Relaxed structures: MgNi2Si2

Films of MgNi2Si2 with (100) faces were cut to different thicknesses. Each has the bulk's composition, and bare surfaces. Indices refer to the conventional cell of the ordered crystal (I4/mmm). The in-plane lattice was held at the bulk's, and all atoms relaxed.

The (100) surface of MgNi2Si2 (I4/mmm), 5.7 Å film, relaxed in r2SCAN:
15
Lattice="9.5251 0 0 0 3.8109 0 0 0 16.8127" pbc="T T F"
Si 1.198 1.905 6.344
Si 8.327 1.905 6.344
Ni 2.247 0 6.698
Ni 7.278 0 6.698
Mg 4.763 1.905 6.681
Mg 0 0 8.406
Si 3.607 0 8.406
Si 5.918 0 8.406
Ni 2.377 1.905 8.406
Ni 7.148 1.905 8.406
Ni 2.247 0 10.115
Ni 7.278 0 10.115
Mg 4.763 1.905 10.131
Si 1.198 1.905 10.468
Si 8.327 1.905 10.468

The (100) surface of MgNi2Si2 (I4/mmm), 5.7 Å film, relaxed in PBEsol:
15
Lattice="9.4573 0 0 0 3.8176 0 0 0 16.8127" pbc="T T F"
Si 1.199 1.909 6.337
Si 8.259 1.909 6.337
Ni 2.241 0 6.685
Ni 7.216 0 6.685
Mg 4.729 1.909 6.657
Mg 0 0 8.406
Si 3.575 0 8.406
Si 5.883 0 8.406
Ni 2.351 1.909 8.406
Ni 7.107 1.909 8.406
Ni 2.241 0 10.128
Ni 7.216 0 10.128
Mg 4.729 1.909 10.155
Si 1.199 1.909 10.475
Si 8.259 1.909 10.475

The (100) surface of MgNi2Si2 (I4/mmm), 5.7 Å film, relaxed in r2SCAN+rVV10:
15
Lattice="9.5305 0 0 0 3.7978 0 0 0 16.8127" pbc="T T F"
Si 1.197 1.899 6.344
Si 8.333 1.899 6.344
Ni 2.253 0 6.699
Ni 7.278 0 6.699
Mg 4.765 1.899 6.671
Mg 0 0 8.406
Si 3.612 0 8.406
Si 5.918 0 8.406
Ni 2.375 1.899 8.406
Ni 7.155 1.899 8.406
Ni 2.253 0 10.113
Ni 7.278 0 10.113
Mg 4.765 1.899 10.141
Si 1.197 1.899 10.468
Si 8.333 1.899 10.468

The (100) surface of MgNi2Si2 (I4/mmm), 7.6 Å film, relaxed in r2SCAN:
20
Lattice="9.5251 0 0 0 3.8109 0 0 0 18.719" pbc="T T F"
Si 1.209 1.905 6.293
Si 8.316 1.905 6.293
Ni 2.287 0 6.701
Ni 7.239 0 6.701
Mg 4.763 1.905 6.731
Mg 0 0 8.218
Ni 2.394 1.905 8.37
Ni 7.131 1.905 8.37
Si 3.605 0 8.487
Si 5.92 0 8.487
Si 1.157 1.905 10.232
Si 8.368 1.905 10.232
Ni 2.369 0 10.349
Ni 7.156 0 10.349
Mg 4.763 1.905 10.501
Mg 0 0 11.988
Ni 2.476 1.905 12.018
Ni 7.049 1.905 12.018
Si 3.554 0 12.426
Si 5.971 0 12.426

The (100) surface of MgNi2Si2 (I4/mmm), 7.6 Å film, relaxed in PBEsol:
20
Lattice="9.4573 0 0 0 3.8176 0 0 0 18.719" pbc="T T F"
Si 1.209 1.909 6.283
Si 8.248 1.909 6.283
Ni 2.284 0 6.689
Ni 7.174 0 6.689
Mg 4.729 1.909 6.707
Mg 0 0 8.223
Ni 2.372 1.909 8.359
Ni 7.085 1.909 8.359
Si 3.572 0 8.49
Si 5.885 0 8.49
Si 1.156 1.909 10.229
Si 8.301 1.909 10.229
Ni 2.356 0 10.36
Ni 7.101 0 10.36
Mg 4.729 1.909 10.496
Mg 0 0 12.012
Ni 2.445 1.909 12.03
Ni 7.012 1.909 12.03
Si 3.519 0 12.436
Si 5.938 0 12.436

The (100) surface of MgNi2Si2 (I4/mmm), 7.6 Å film, relaxed in r2SCAN+rVV10:
20
Lattice="9.5305 0 0 0 3.7978 0 0 0 18.719" pbc="T T F"
Si 1.208 1.899 6.297
Si 8.323 1.899 6.297
Ni 2.291 0 6.707
Ni 7.239 0 6.707
Mg 4.765 1.899 6.72
Mg 0 0 8.223
Ni 2.393 1.899 8.374
Ni 7.137 1.899 8.374
Si 3.611 0 8.489
Si 5.92 0 8.489
Si 1.155 1.899 10.23
Si 8.376 1.899 10.23
Ni 2.372 0 10.345
Ni 7.158 0 10.345
Mg 4.765 1.899 10.496
Mg 0 0 11.999
Ni 2.474 1.899 12.012
Ni 7.057 1.899 12.012
Si 3.557 0 12.422
Si 5.973 0 12.422

The (100) surface of MgNi2Si2 (I4/mmm), 9.5 Å film, relaxed in r2SCAN:
25
Lattice="9.5251 0 0 0 3.8109 0 0 0 20.6254" pbc="T T F"
Si 1.21 1.905 6.314
Si 8.315 1.905 6.314
Ni 2.28 0 6.699
Ni 7.245 0 6.699
Mg 4.763 1.905 6.713
Mg 0 0 8.269
Ni 2.373 1.905 8.407
Ni 7.152 1.905 8.407
Si 3.6 0 8.46
Si 5.925 0 8.46
Ni 2.341 0 10.313
Ni 7.184 0 10.313
Si 1.143 1.905 10.313
Mg 4.763 1.905 10.313
Si 8.382 1.905 10.313
Si 3.6 0 12.165
Si 5.925 0 12.165
Ni 2.373 1.905 12.218
Ni 7.152 1.905 12.218
Mg 0 0 12.357
Ni 2.28 0 13.927
Ni 7.245 0 13.927
Mg 4.763 1.905 13.913
Si 1.21 1.905 14.312
Si 8.315 1.905 14.312

The (100) surface of MgNi2Si2 (I4/mmm), 9.5 Å film, relaxed in PBEsol:
25
Lattice="9.4573 0 0 0 3.8176 0 0 0 20.6254" pbc="T T F"
Si 1.21 1.909 6.304
Si 8.248 1.909 6.304
Ni 2.276 0 6.685
Ni 7.181 0 6.685
Mg 4.729 1.909 6.688
Mg 0 0 8.273
Ni 2.35 1.909 8.397
Ni 7.107 1.909 8.397
Si 3.569 0 8.462
Si 5.889 0 8.462
Ni 2.32 0 10.313
Ni 7.138 0 10.313
Si 1.142 1.909 10.313
Mg 4.729 1.909 10.313
Si 8.315 1.909 10.313
Si 3.569 0 12.163
Si 5.889 0 12.163
Ni 2.35 1.909 12.228
Ni 7.107 1.909 12.228
Mg 0 0 12.352
Ni 2.276 0 13.94
Ni 7.181 0 13.94
Mg 4.729 1.909 13.937
Si 1.21 1.909 14.322
Si 8.248 1.909 14.322

The (100) surface of MgNi2Si2 (I4/mmm), 9.5 Å film, relaxed in r2SCAN+rVV10:
25
Lattice="9.5305 0 0 0 3.7978 0 0 0 20.6254" pbc="T T F"
Si 1.209 1.899 6.321
Si 8.322 1.899 6.321
Ni 2.284 0 6.708
Ni 7.246 0 6.708
Mg 4.765 1.899 6.707
Mg 0 0 8.277
Ni 2.373 1.899 8.414
Ni 7.158 1.899 8.414
Si 3.606 0 8.467
Si 5.925 0 8.467
Ni 2.343 0 10.313
Ni 7.188 0 10.313
Si 1.141 1.899 10.313
Mg 4.765 1.899 10.313
Si 8.389 1.899 10.313
Si 3.606 0 12.159
Si 5.925 0 12.159
Ni 2.373 1.899 12.211
Ni 7.158 1.899 12.211
Mg 0 0 12.348
Ni 2.284 0 13.917
Ni 7.246 0 13.917
Mg 4.765 1.899 13.918
Si 1.209 1.899 14.305
Si 8.322 1.899 14.305

The (100) surface of MgNi2Si2 (I4/mmm), 11.4 Å film, relaxed in r2SCAN:
30
Lattice="9.5251 0 0 0 3.8109 0 0 0 22.5317" pbc="T T F"
Si 1.211 1.905 6.312
Si 8.314 1.905 6.312
Ni 2.287 0 6.696
Ni 7.238 0 6.696
Mg 4.763 1.905 6.721
Mg 0 0 8.253
Ni 2.385 1.905 8.389
Ni 7.14 1.905 8.389
Si 3.602 0 8.476
Si 5.924 0 8.476
Si 1.15 1.905 10.276
Si 8.375 1.905 10.276
Ni 2.374 0 10.35
Ni 7.152 0 10.35
Mg 4.763 1.905 10.364
Mg 0 0 12.167
Ni 2.389 1.905 12.182
Ni 7.136 1.905 12.182
Si 3.612 0 12.256
Si 5.913 0 12.256
Ni 2.377 0 14.143
Ni 7.148 0 14.143
Si 1.161 1.905 14.056
Si 8.364 1.905 14.056
Mg 4.763 1.905 14.278
Mg 0 0 15.811
Ni 2.475 1.905 15.836
Ni 7.05 1.905 15.836
Si 3.551 0 16.22
Si 5.974 0 16.22

The (100) surface of MgNi2Si2 (I4/mmm), 11.4 Å film, relaxed in PBEsol:
30
Lattice="9.4573 0 0 0 3.8176 0 0 0 22.5317" pbc="T T F"
Si 1.211 1.909 6.297
Si 8.247 1.909 6.297
Ni 2.282 0 6.679
Ni 7.175 0 6.679
Mg 4.729 1.909 6.693
Mg 0 0 8.255
Ni 2.362 1.909 8.374
Ni 7.095 1.909 8.374
Si 3.569 0 8.474
Si 5.889 0 8.474
Ni 2.355 0 10.349
Ni 7.102 0 10.349
Si 1.15 1.909 10.273
Si 8.307 1.909 10.273
Mg 4.729 1.909 10.362
Mg 0 0 12.17
Ni 2.373 1.909 12.182
Ni 7.084 1.909 12.182
Si 3.579 0 12.258
Si 5.879 0 12.258
Si 1.16 1.909 14.058
Si 8.297 1.909 14.058
Ni 2.367 0 14.158
Ni 7.091 0 14.158
Mg 4.729 1.909 14.277
Mg 0 0 15.839
Ni 2.446 1.909 15.853
Ni 7.011 1.909 15.853
Si 3.518 0 16.235
Si 5.939 0 16.235

The (100) surface of MgNi2Si2 (I4/mmm), 11.4 Å film, relaxed in r2SCAN+rVV10:
30
Lattice="9.5305 0 0 0 3.7978 0 0 0 22.5317" pbc="T T F"
Si 1.21 1.899 6.322
Si 8.321 1.899 6.322
Ni 2.292 0 6.708
Ni 7.239 0 6.708
Mg 4.765 1.899 6.717
Mg 0 0 8.265
Ni 2.386 1.899 8.399
Ni 7.145 1.899 8.399
Si 3.607 0 8.485
Si 5.924 0 8.485
Si 1.148 1.899 10.28
Si 8.382 1.899 10.28
Ni 2.376 0 10.352
Ni 7.155 0 10.352
Mg 4.765 1.899 10.367
Mg 0 0 12.165
Ni 2.39 1.899 12.179
Ni 7.141 1.899 12.179
Si 3.617 0 12.251
Si 5.914 0 12.251
Si 1.158 1.899 14.047
Si 8.372 1.899 14.047
Ni 2.38 0 14.132
Ni 7.151 0 14.132
Mg 4.765 1.899 14.266
Mg 0 0 15.815
Ni 2.474 1.899 15.823
Ni 7.057 1.899 15.823
Si 3.555 0 16.21
Si 5.975 0 16.21
